Relaxed structures: Al3P2As

In Al3P2As, one Al atom in 12 (next to 4 P) was replaced by Ti, Ga or Ge. All runs used one cell of 24 atoms, in which the atoms and the lattice relaxed.

Al3P2As (P3m1), relaxed in rSCAN (GPAW):
{"group": "P3m1", "cell": {"a": 3.918, "c": 9.592}, "sites": [["Al", "1a", 0, 0, 0.0064], ["Al", "1b", "1/3", "2/3", 0.3333], ["Al", "1c", "2/3", "1/3", 0.6603], ["As", "1c", "2/3", "1/3", 0.916], ["P", "1a", 0, 0, 0.2534], ["P", "1b", "1/3", "2/3", 0.5806]]}

Ti substituting for Al (next to 4 P) in Al3P2As (P3m1), 1 in 12, spin-polarized, relaxed in PBEsol (VASP):
{"group": "P3m1", "cell": {"a": 7.857, "c": 9.607}, "sites": [["Al", "1b", "1/3", "2/3", 0.9918], ["Al", "1c", "2/3", "1/3", 0.342], ["Al", "3d", 0.0004, 0.5002, 0.6671], ["Al", "3d", 0.1678, 0.3356, 0.339], ["Al", "3d", 0.3342, 0.1671, 0.9946], ["As", "1c", "2/3", "1/3", 0.0867], ["As", "3d", 0.1672, 0.3344, 0.0833], ["P", "1a", 0, 0, 0.4139], ["P", "1b", "1/3", "2/3", 0.7455], ["P", "3d", 0.0001, 0.5001, 0.4199], ["P", "3d", 0.3358, 0.1679, 0.7478], ["Ti", "1a", 0, 0, 0.6649]]}

Ga substituting for Al (next to 4 P) in Al3P2As (P3m1), 1 in 12, relaxed in PBEsol (VASP):
{"group": "P3m1", "cell": {"a": 7.834, "c": 9.589}, "sites": [["Al", "1b", "1/3", "2/3", 0.9934], ["Al", "1c", "2/3", "1/3", 0.3397], ["Al", "3d", 0.0001, 0.5, 0.6667], ["Al", "3d", 0.1667, 0.3333, 0.3403], ["Al", "3d", 0.333, 0.1665, 0.9931], ["As", "1c", "2/3", "1/3", 0.0836], ["As", "3d", 0.1666, 0.3332, 0.0844], ["Ga", "1a", 0, 0, 0.6664], ["P", "1a", 0, 0, 0.4197], ["P", "1b", "1/3", "2/3", 0.7464], ["P", "3d", 0.3329, 0.1665, 0.7463], ["P", "3d", 0.5, 0.0001, 0.4195]]}

Ge substituting for Al (next to 4 P) in Al3P2As (P3m1), 1 in 12, spin-polarized, relaxed in PBEsol (VASP):
{"group": "P3m1", "cell": {"a": 7.849, "c": 9.553}, "sites": [["Al", "1b", "1/3", "2/3", 0.9949], ["Al", "1c", "2/3", "1/3", 0.3397], ["Al", "3d", 0.0026, 0.5013, 0.6651], ["Al", "3d", 0.1674, 0.3348, 0.3414], ["Al", "3d", 0.3329, 0.1665, 0.9938], ["As", "1c", "2/3", "1/3", 0.0826], ["As", "3d", 0.1662, 0.3325, 0.0846], ["Ge", "1a", 0, 0, 0.6692], ["P", "1a", 0, 0, 0.4202], ["P", "1b", "1/3", "2/3", 0.747], ["P", "3d", 0.338, 0.169, 0.7454], ["P", "3d", 0.5002, 0.0005, 0.4184]]}

Ge substituting for Al (next to 4 P) in Al3P2As (P3m1), 1 in 12, spin-polarized, relaxed in rSCAN (GPAW):
{"group": "P3m1", "cell": {"a": 7.855, "c": 9.56}, "sites": [["Al", "1b", "1/3", "2/3", 0.9945], ["Al", "1c", "2/3", "1/3", 0.34], ["Al", "3d", 0.002, 0.501, 0.6653], ["Al", "3d", 0.1673, 0.3346, 0.3406], ["Al", "3d", 0.3336, 0.1668, 0.9943], ["As", "1c", "2/3", "1/3", 0.0836], ["As", "3d", 0.1663, 0.3327, 0.084], ["Ge", "1a", 0, 0, 0.6697], ["P", "1a", 0, 0, 0.4193], ["P", "1b", "1/3", "2/3", 0.7467], ["P", "3d", 0.34, 0.17, 0.7461], ["P", "3d", 0.5001, 0.0001, 0.4185]]}
